Relaxed structures: CdZnSeTe

One point defect at a time was put into CdZnSeTe: Cd-on-Zn antisite; Te vacancy; Zn-on-Te antisite. The perfect cell has 28 atoms. Its lattice was held, and the atoms relaxed.

A neutral Cd-on-Zn antisite in CdZnSeTe (R3m), 28-atom cell, relaxed in PBE (Quantum ESPRESSO):
{"group": "R3", "cell": {"a": 11.581, "c": 21.402}, "sites": [["Cd", "3a", 0, 0, 0.0388], ["Cd", "3a", 0, 0, 0.5318], ["Cd", "9b", 0.0479, 0.2403, 0.1996], ["Cd", "9b", 0.1415, 0.7148, 0.5302], ["Se", "3a", 0, 0, 0.1629], ["Se", "9b", 0.0477, 0.2378, 0.8228], ["Se", "9b", 0.1445, 0.7156, 0.1552], ["Te", "3a", 0, 0, 0.6651], ["Te", "9b", 0.0451, 0.238, 0.3325], ["Te", "9b", 0.1327, 0.7175, 0.6628], ["Zn", "9b", 0.0451, 0.2352, 0.7074], ["Zn", "9b", 0.1432, 0.7113, 0.0398]]}

A neutral Te vacancy in CdZnSeTe (R3m), 28-atom cell, relaxed in PBE (Quantum ESPRESSO):
27
Lattice="-6.5657 1.2636 7.1341 4.3771 5.0542 7.1341 -2.1886 6.3178 -7.1341" pbc="T T T"
Se -2.21 6.07 -4.429
Zn -2.172 6.25 -1.989
Zn -6.093 6.596 -1.965
Te -0.031 5.027 -0.926
Te -2.246 8.762 -0.9
Te -4.33 5.046 -0.845
Cd -0.09 5.11 1.939
Cd -2.086 1.228 1.983
Cd -2.162 8.754 2.022
Cd -4.444 5.135 2.098
Cd -6.665 8.779 2.07
Se 0.125 7.641 2.748
Se -2.233 3.781 2.864
Se -4.396 7.686 3.061
Zn 1.677 4.053 5.125
Zn -6.605 3.809 5.171
Zn -0.013 7.606 5.218
Zn -2.219 3.801 5.342
Zn -4.388 7.745 5.612
Te -2.156 6.325 6.229
Te 2.18 6.367 6.223
Te -4.437 2.582 6.269
Cd -4.416 9.458 7.734
Cd -2.13 6.433 9.105
Se -4.384 5.076 9.919
Se -2.339 8.958 9.858
Se 0.006 5.04 9.96

A neutral Zn-on-Te antisite in CdZnSeTe (R3m), 28-atom cell, spin-polarized, relaxed in PBE (Quantum ESPRESSO):
{"group": "R3", "cell": {"a": 11.581, "c": 21.402}, "sites": [["Cd", "3a", 0, 0, 0.112], ["Cd", "9b", 0.0507, 0.2394, 0.7682], ["Cd", "9b", 0.1391, 0.7155, 0.1019], ["Se", "3a", 0, 0, 0.7261], ["Se", "9b", 0.0477, 0.2371, 0.3957], ["Se", "9b", 0.1459, 0.7151, 0.7257], ["Te", "9b", 0.0521, 0.2412, 0.902], ["Te", "9b", 0.1426, 0.7178, 0.2356], ["Zn", "3a", 0, 0, 0.2364], ["Zn", "3a", 0, 0, 0.6106], ["Zn", "9b", 0.0466, 0.2386, 0.2817], ["Zn", "9b", 0.1441, 0.7176, 0.6109]]}
